Relaxed structures: CdHgTe2

In CdHgTe2, one Hg atom in 6 (site 1 of 3) was replaced by Al, Ga or In. All runs used one cell of 24 atoms, in which the atoms and the lattice relaxed.

CdHgTe2 (Pm), relaxed in r2SCAN (our DFT code):
{"group": "Pm", "cell": {"a": 8.043, "b": 4.646, "c": 11.361, "beta": 90.01}, "sites": [["Cd", "1a", 0.3335, 0, 0.6672], ["Cd", "1b", 0.5005, 0.5, 0.0001], ["Cd", "1b", 0.8329, 0.5, 0.6671], ["Hg", "1a", 0.0004, 0, 0.9999], ["Hg", "1a", 0.6667, 0, 0.3331], ["Hg", "1b", 0.1664, 0.5, 0.3335], ["Te", "1a", 0.3333, 0, 0.4172], ["Te", "1a", 0.6662, 0, 0.0828], ["Te", "1a", 0.9998, 0, 0.7488], ["Te", "1b", 0.1673, 0.5, 0.0833], ["Te", "1b", 0.4998, 0.5, 0.75], ["Te", "1b", 0.8331, 0.5, 0.417]]}

CdHgTe2 (Pm), relaxed in PBEsol (our DFT code):
{"group": "Pm", "cell": {"a": 7.965, "b": 4.601, "c": 11.25, "beta": 90.01}, "sites": [["Cd", "1a", 0.3336, 0, 0.6671], ["Cd", "1b", 0.5003, 0.5, 0.0001], ["Cd", "1b", 0.8328, 0.5, 0.6669], ["Hg", "1a", 0.0004, 0, 0.9996], ["Hg", "1a", 0.6667, 0, 0.3333], ["Hg", "1b", 0.1666, 0.5, 0.3337], ["Te", "1a", 0.3333, 0, 0.4172], ["Te", "1a", 0.6663, 0, 0.0829], ["Te", "1a", 0.9998, 0, 0.7487], ["Te", "1b", 0.1672, 0.5, 0.0834], ["Te", "1b", 0.4998, 0.5, 0.75], ["Te", "1b", 0.8331, 0.5, 0.417]]}

CdHgTe2 (Pm), relaxed in BEEF-vdW (VASP):
{"group": "Pm", "cell": {"a": 8.224, "b": 4.75, "c": 11.62, "beta": 90.0}, "sites": [["Cd", "1a", 0.3342, 0, 0.6678], ["Cd", "1b", 0.5003, 0.5, 0.9997], ["Cd", "1b", 0.8328, 0.5, 0.667], ["Hg", "1a", 0.0003, 0, 0.999], ["Hg", "1a", 0.6663, 0, 0.3328], ["Hg", "1b", 0.1665, 0.5, 0.3341], ["Te", "1a", 0.3333, 0, 0.4186], ["Te", "1a", 0.6652, 0, 0.0821], ["Te", "1a", 0, 0, 0.7476], ["Te", "1b", 0.1681, 0.5, 0.0834], ["Te", "1b", 0.5001, 0.5, 0.7501], ["Te", "1b", 0.8328, 0.5, 0.4177]]}

CdHgTe2 (Pm), relaxed in HSE06 (our DFT code):
{"group": "Pm", "cell": {"a": 8.039, "b": 4.643, "c": 11.361, "beta": 90.0}, "sites": [["Cd", "1a", 0.3334, 0, 0.6668], ["Cd", "1b", 0.5005, 0.5, 0.0002], ["Cd", "1b", 0.8332, 0.5, 0.6669], ["Hg", "1a", 0.6667, 0, 0.3335], ["Hg", "1a", 0, 0, 0.0003], ["Hg", "1b", 0.1664, 0.5, 0.3332], ["Te", "1a", 0.3332, 0, 0.4164], ["Te", "1a", 0.6666, 0, 0.0833], ["Te", "1a", 0, 0, 0.7496], ["Te", "1b", 0.1668, 0.5, 0.0833], ["Te", "1b", 0.5, 0.5, 0.7499], ["Te", "1b", 0.8333, 0.5, 0.4165]]}

Al substituting for Hg (site 1 of 3) in CdHgTe2 (Pm), 1 in 6, relaxed in r2SCAN (our DFT code):
24
Lattice="-8.0378 4.6694 -0.0138 8.0378 4.6694 0.0138 -0.0195 4.6694 -11.3011" pbc="T T T"
Cd -4.02 7.032 -11.292
Cd -4.02 11.646 -11.292
Te -0.005 4.669 -8.621
Te -4.052 7.008 -8.459
Te 3.986 7 -8.445
Te -0.009 9.339 -8.441
Cd -1.358 7.007 -7.576
Cd -1.358 11.67 -7.576
Cd 2.668 4.669 -7.471
Cd 2.667 9.339 -7.513
Te -1.352 6.985 -4.741
Te 6.686 7.024 -4.727
Te 2.68 9.339 -4.692
Te 2.64 4.669 -4.621
Hg -2.66 9.339 -3.851
Hg -2.676 4.669 -3.795
Hg -6.73 6.967 -3.816
Hg 1.308 7.041 -3.802
Te 1.28 2.197 -0.878
Te -2.687 4.669 -0.949
Te 5.494 4.669 -0.87
Te 1.28 7.142 -0.878
Al -8.026 4.669 -0.017
Hg 0.01 4.669 -0.005

Al substituting for Hg (site 1 of 3) in CdHgTe2 (Pm), 1 in 6, relaxed in PBEsol (our DFT code):
24
Lattice="-7.963 4.6137 -0.0109 7.963 4.6137 0.0109 -0.0155 4.6137 -11.1989" pbc="T T T"
Cd -3.982 6.941 -11.186
Hg -0.041 9.227 -11.193
Cd -3.982 11.513 -11.186
Te 0.004 4.614 -8.529
Te -4.005 6.925 -8.383
Te 3.958 6.916 -8.372
Te -0.001 9.227 -8.369
Cd -1.338 6.919 -7.506
Cd -1.338 11.536 -7.506
Cd 2.648 4.614 -7.412
Cd 2.651 9.227 -7.443
Te -1.332 6.911 -4.699
Te 6.631 6.93 -4.688
Te 2.63 4.614 -4.594
Te 2.65 9.227 -4.646
Hg -2.647 4.614 -3.783
Hg -6.662 6.898 -3.764
Hg 1.301 6.943 -3.753
Hg -2.637 9.227 -3.788
Te -2.674 4.614 -0.956
Te 1.275 2.201 -0.875
Te 5.422 4.614 -0.874
Te 1.275 7.026 -0.875
Al -7.953 4.614 -0.018

Al substituting for Hg (site 1 of 3) in CdHgTe2 (Pm), 1 in 6, relaxed in BEEF-vdW (VASP):
24
Lattice="-8.2057 4.7691 -0.0091 8.2057 4.7691 0.0091 -0.013 4.7691 -11.5599" pbc="T T T"
Al -8.213 9.538 -11.565
Cd -4.093 7.189 -11.536
Hg -0.002 9.538 -11.548
Cd -4.093 11.887 -11.536
Te -0.003 4.769 -8.84
Te -4.133 7.157 -8.65
Te 4.073 7.15 -8.641
Te -0.003 9.538 -8.621
Cd -1.382 7.154 -7.759
Cd -1.382 11.922 -7.759
Cd 2.73 4.769 -7.653
Cd 2.73 9.538 -7.69
Te -1.377 7.126 -4.867
Te 6.828 7.181 -4.857
Te 2.739 9.538 -4.815
Te 2.697 4.769 -4.743
Hg -2.732 4.769 -3.874
Hg -6.868 7.112 -3.892
Hg 1.338 7.195 -3.883
Hg -2.702 9.538 -3.948
Te -2.747 4.769 -0.964
Te 1.298 2.218 -0.884
Te 5.625 4.769 -0.878
Te 1.298 7.321 -0.884

Al substituting for Hg (site 1 of 3) in CdHgTe2 (Pm), 1 in 6, relaxed in HSE06 (our DFT code):
24
Lattice="-8.0372 4.6659 -0.0105 8.0372 4.6659 0.0105 -0.0149 4.6659 -11.3213" pbc="T T T"
Cd -4.016 7.029 -11.309
Hg -0.028 9.332 -11.305
Cd -4.016 11.634 -11.309
Te -0.004 4.666 -8.65
Te -4.047 6.999 -8.475
Te 3.99 6.998 -8.465
Te -0.006 9.332 -8.455
Cd -1.355 7.002 -7.584
Cd -1.355 11.662 -7.584
Cd 2.674 4.666 -7.493
Cd 2.668 9.332 -7.522
Te -1.344 6.973 -4.745
Te 6.693 7.024 -4.735
Te 2.681 9.332 -4.7
Te 2.647 4.666 -4.636
Hg -2.647 9.332 -3.87
Hg -2.68 4.666 -3.802
Hg -6.722 6.961 -3.808
Hg 1.315 7.037 -3.797
Te -2.686 4.666 -0.958
Te 1.272 2.208 -0.879
Te 5.498 4.666 -0.88
Te 1.272 7.124 -0.879
Al -8.021 4.666 -0.024

Ga substituting for Hg (site 1 of 3) in CdHgTe2 (Pm), 1 in 6, relaxed in r2SCAN (our DFT code):
24
Lattice="-8.0379 4.6659 -0.0081 8.0379 4.6659 0.0081 -0.0115 4.6659 -11.2974" pbc="T T T"
Cd -4.02 6.999 -11.3
Cd -4.02 11.665 -11.3
Te 0.002 4.666 -8.575
Te -4.036 6.999 -8.461
Te 4.002 6.999 -8.453
Te -0.005 9.332 -8.442
Cd -1.346 6.994 -7.559
Cd -1.346 11.67 -7.559
Cd 2.675 4.666 -7.501
Cd 2.677 9.332 -7.516
Te 2.649 4.666 -4.656
Te -1.341 6.985 -4.721
Te 6.697 7.012 -4.713
Te 2.678 9.332 -4.687
Hg -2.674 4.666 -3.791
Hg -6.712 6.977 -3.784
Hg 1.326 7.021 -3.776
Hg -2.67 9.332 -3.845
Te 1.291 2.252 -0.884
Te -2.696 4.666 -0.938
Te 5.451 4.666 -0.909
Te 1.291 7.08 -0.884
Hg -0.006 4.666 -0.002
Ga 0.007 9.332 -0.013

Ga substituting for Hg (site 1 of 3) in CdHgTe2 (Pm), 1 in 6, relaxed in PBEsol (our DFT code):
24
Lattice="-7.964 4.6119 -0.0082 7.964 4.6119 0.0082 -0.0117 4.6119 -11.1923" pbc="T T T"
Cd -3.985 6.921 -11.19
Hg -0.033 9.224 -11.186
Cd -3.985 11.527 -11.19
Te 0.006 4.612 -8.49
Te -3.997 6.917 -8.382
Te 3.967 6.918 -8.374
Te -0.002 9.224 -8.364
Cd -1.333 6.911 -7.49
Cd -1.333 11.536 -7.49
Cd 2.651 4.612 -7.429
Cd 2.653 9.224 -7.445
Te -1.326 6.907 -4.681
Te 6.638 6.929 -4.672
Te 2.63 4.612 -4.614
Te 2.653 9.224 -4.644
Hg -2.65 4.612 -3.763
Hg -2.645 9.224 -3.793
Hg -6.651 6.899 -3.747
Hg 1.313 6.937 -3.738
Te 1.286 2.239 -0.883
Te -2.675 4.612 -0.939
Te 5.387 4.612 -0.904
Te 1.286 6.985 -0.883
Ga 0.004 9.224 -0.017

Ga substituting for Hg (site 1 of 3) in CdHgTe2 (Pm), 1 in 6, relaxed in BEEF-vdW (VASP):
24
Lattice="-8.2124 4.7645 -0.0018 8.2124 4.7645 0.0018 -0.0026 4.7645 -11.5603" pbc="T T T"
Cd -4.096 7.145 -11.551
Cd -4.096 11.913 -11.551
Hg -0.011 9.529 -11.541
Te 0.008 4.764 -8.771
Te -4.118 7.146 -8.658
Te 4.095 7.147 -8.656
Te -0.002 9.529 -8.625
Cd 2.742 4.764 -7.687
Cd -1.373 7.138 -7.736
Cd 2.744 9.529 -7.702
Cd -1.373 11.92 -7.736
Te 2.71 4.764 -4.786
Te -1.368 7.131 -4.841
Te 6.844 7.162 -4.839
Te 2.742 9.529 -4.817
Hg -2.729 4.764 -3.866
Hg -6.853 7.122 -3.87
Hg 1.36 7.172 -3.868
Hg -2.724 9.529 -3.932
Te 1.324 2.301 -0.904
Te -2.762 4.764 -0.947
Te 5.568 4.764 -0.926
Te 1.324 7.228 -0.904
Ga -8.201 4.764 -0.011

Ga substituting for Hg (site 1 of 3) in CdHgTe2 (Pm), 1 in 6, relaxed in HSE06 (our DFT code):
24
Lattice="-8.0381 4.6627 -0.0037 8.0381 4.6627 0.0037 -0.0054 4.6627 -11.3161" pbc="T T T"
Cd -4.016 6.996 -11.316
Hg -0.013 9.325 -11.312
Cd -4.016 11.655 -11.316
Te 0 4.663 -8.594
Te -4.032 6.992 -8.476
Te 4.006 6.996 -8.472
Te -0.003 9.325 -8.463
Cd -1.343 6.989 -7.567
Cd -1.343 11.662 -7.567
Cd 2.675 4.663 -7.527
Cd 2.678 9.325 -7.526
Te 2.662 4.663 -4.679
Te -1.338 6.981 -4.723
Te 6.7 7.007 -4.719
Te 2.678 9.325 -4.691
Hg -2.673 4.663 -3.789
Hg -6.706 6.982 -3.781
Hg 1.333 7.006 -3.777
Hg -2.664 9.325 -3.828
Te 1.295 2.27 -0.895
Te -2.69 4.663 -0.941
Te 5.438 4.663 -0.911
Te 1.295 7.056 -0.895
Ga 0.009 9.325 -0.032

In substituting for Hg (site 1 of 3) in CdHgTe2 (Pm), 1 in 6, relaxed in r2SCAN (our DFT code):
24
Lattice="-8.0884 4.6852 -0.0036 8.0884 4.6852 0.0036 -0.0051 4.6852 -11.3685" pbc="T T T"
Cd -4.038 7.042 -11.354
Cd -4.038 11.699 -11.354
Hg -0.052 9.37 -11.339
Te 0.003 4.685 -8.494
Te -4.047 7.023 -8.512
Te 4.042 7.032 -8.509
Te 0 9.371 -8.48
Cd -1.361 7.045 -7.562
Cd -5.362 9.37 -7.566
Cd 2.701 9.37 -7.566
Cd -1.361 11.696 -7.562
Te 2.681 4.685 -4.727
Te -1.351 7.019 -4.724
Te 6.737 7.037 -4.72
Te 2.702 9.37 -4.728
Hg -6.74 7.018 -3.862
Hg 1.348 7.038 -3.859
Hg -2.699 9.37 -3.883
Hg -2.693 4.685 -3.817
Te 1.356 2.363 -0.949
Te -2.723 4.685 -0.944
Te 5.376 4.685 -0.95
Te 1.356 7.008 -0.949
In -8.076 4.685 -0.018

In substituting for Hg (site 1 of 3) in CdHgTe2 (Pm), 1 in 6, relaxed in PBEsol (our DFT code):
24
Lattice="-8.0021 4.6356 -0.0003 8.0021 4.6356 0.0003 -0.0004 4.6356 -11.2595" pbc="T T T"
Cd -3.991 6.97 -11.24
Hg -0.045 9.271 -11.227
Cd -3.991 11.572 -11.24
Te 0.006 4.636 -8.402
Te -4.001 6.948 -8.43
Te 4.001 6.958 -8.43
Te 0.003 9.271 -8.402
Cd -1.343 6.969 -7.492
Cd -5.301 9.271 -7.494
Cd 2.677 9.271 -7.493
Cd -1.343 11.574 -7.492
Te 2.659 4.636 -4.687
Te -1.335 6.948 -4.682
Te 6.667 6.959 -4.681
Te 2.673 9.271 -4.683
Hg -2.66 4.636 -3.781
Hg -6.666 6.948 -3.816
Hg 1.337 6.959 -3.816
Hg -2.666 9.271 -3.826
Te 1.347 2.35 -0.949
Te -2.692 4.636 -0.939
Te 5.3 4.636 -0.949
Te 1.347 6.921 -0.949
In 0.008 9.271 -0.015

In substituting for Hg (site 1 of 3) in CdHgTe2 (Pm), 1 in 6, relaxed in BEEF-vdW (VASP):
24
Lattice="-8.2729 4.7807 -0.0043 8.2729 4.7807 0.0043 -0.0061 4.7807 -11.6269" pbc="T T T"
Cd -4.126 7.186 -11.6
Hg -0.066 9.561 -11.586
Cd -4.126 11.937 -11.6
Te 0.003 4.781 -8.699
Te -4.136 7.169 -8.704
Te 4.137 7.174 -8.699
Te 0.004 9.561 -8.662
Cd -1.392 7.188 -7.741
Cd -5.489 9.561 -7.744
Cd 2.767 9.561 -7.746
Cd -1.392 11.935 -7.741
Te 2.763 9.561 -4.853
Te 2.736 4.781 -4.845
Te -1.38 7.159 -4.846
Te 6.893 7.183 -4.842
Hg -2.766 9.561 -3.981
Hg -2.762 4.781 -3.903
Hg -6.898 7.155 -3.943
Hg 1.374 7.187 -3.939
Te 1.395 2.402 -0.957
Te -2.793 4.781 -0.961
Te 5.503 4.781 -0.963
Te 1.395 7.159 -0.957
In -8.263 4.781 -0.02

In substituting for Hg (site 1 of 3) in CdHgTe2 (Pm), 1 in 6, relaxed in HSE06 (our DFT code):
24
Lattice="-8.0857 4.6826 -0.0011 8.0857 4.6826 0.0011 -0.0016 4.6826 -11.3872" pbc="T T T"
Cd -4.033 7.042 -11.371
Cd -4.033 11.688 -11.371
Hg -0.045 9.365 -11.347
Te -0.001 4.683 -8.521
Te -4.046 7.02 -8.528
Te 4.04 7.028 -8.527
Te 0.001 9.365 -8.499
Cd -1.362 7.042 -7.573
Cd -5.363 9.365 -7.576
Cd 2.701 9.365 -7.577
Cd -1.362 11.689 -7.573
Te 2.689 4.683 -4.736
Te -1.349 7.012 -4.731
Te 6.737 7.036 -4.73
Te 2.702 9.365 -4.737
Hg -6.735 7.014 -3.86
Hg 1.35 7.034 -3.859
Hg -2.687 9.365 -3.882
Hg -2.697 4.683 -3.814
Te 1.353 2.37 -0.954
Te 5.375 4.683 -0.954
Te 1.353 6.996 -0.954
Te -2.71 4.683 -0.947
In -8.069 4.683 -0.026
